Relaxed structures: Zn4S2SeTe

The S and Se atoms of Zn4S2SeTe were arranged in different patterns on the sites that they share. All patterns used one cell of 16 atoms with 6 of these sites, and the atoms and the lattice relaxed.

Zn4S2SeTe (P1), relaxed in PBE (VASP):
16
Lattice="6.6809 2.0185 -0.0104 -1.2253 4.0366 6.8744 -1.2256 -4.0364 6.8742" pbc="T T T"
Se 5.425 2.018 2.07
Zn 5.878 0 3.473
Te 1.809 2.019 3.875
Zn 2.55 0 5.343
Zn 2.551 4.037 5.343
S 4.898 0 5.647
S 4.898 4.037 5.648
Zn -1.137 0 6.817
S 1.199 0.001 7.276
S 1.199 4.037 7.277
Zn 1.782 -2.017 8.416
Zn 1.782 2.019 8.417
Se 4.2 2.018 8.944
Zn 4.652 0 10.347
Te 0.584 2.019 10.749
Zn -2.362 0 13.691

Zn4S2SeTe (P1), P1 order with 54% unlike pairs, relaxed in PBE (VASP):
16
Lattice="6.6788 2.0196 -0.0087 -1.2231 4.0384 6.877 -1.2241 -4.0368 6.8758" pbc="T T T"
S 5.43 2.014 2.068
Zn 5.871 0.065 3.431
Te 1.809 1.999 3.852
Zn 2.414 4.037 5.34
Zn 2.559 0.005 5.352
S 4.905 0 5.641
Se 4.879 4.039 5.637
Zn -1.109 -0.058 6.85
Zn -1.161 -3.982 6.911
S 1.237 -0.02 7.299
S 1.186 4.062 7.333
Zn 1.794 2.015 8.416
Zn 1.893 -2.01 8.453
Se 4.207 2.026 8.949
Zn 4.665 -0.065 10.235
Te 0.565 2.043 10.738

Zn4S2SeTe (P1), P1 order with 50% unlike pairs, relaxed in PBE (VASP):
16
Lattice="6.687 2.0195 -0.0058 -1.2214 4.0375 6.8761 -1.2218 -4.0391 6.877" pbc="T T T"
Zn 3.126 1.957 1.604
S 5.449 2.008 2.085
Zn 5.898 0.063 3.439
Zn 5.873 3.974 3.433
Te 1.806 2.012 3.865
Zn 2.602 0 5.289
Zn 2.52 4.037 5.342
S 4.92 -0.011 5.634
S 4.878 4.047 5.636
Zn 5.468 2.019 6.797
Zn -1.179 4.036 6.878
Se 1.214 -0.012 7.298
S 1.193 4.052 7.295
Zn 1.813 2.086 8.455
Se 4.216 2.027 8.974
Te 0.582 2.024 10.75
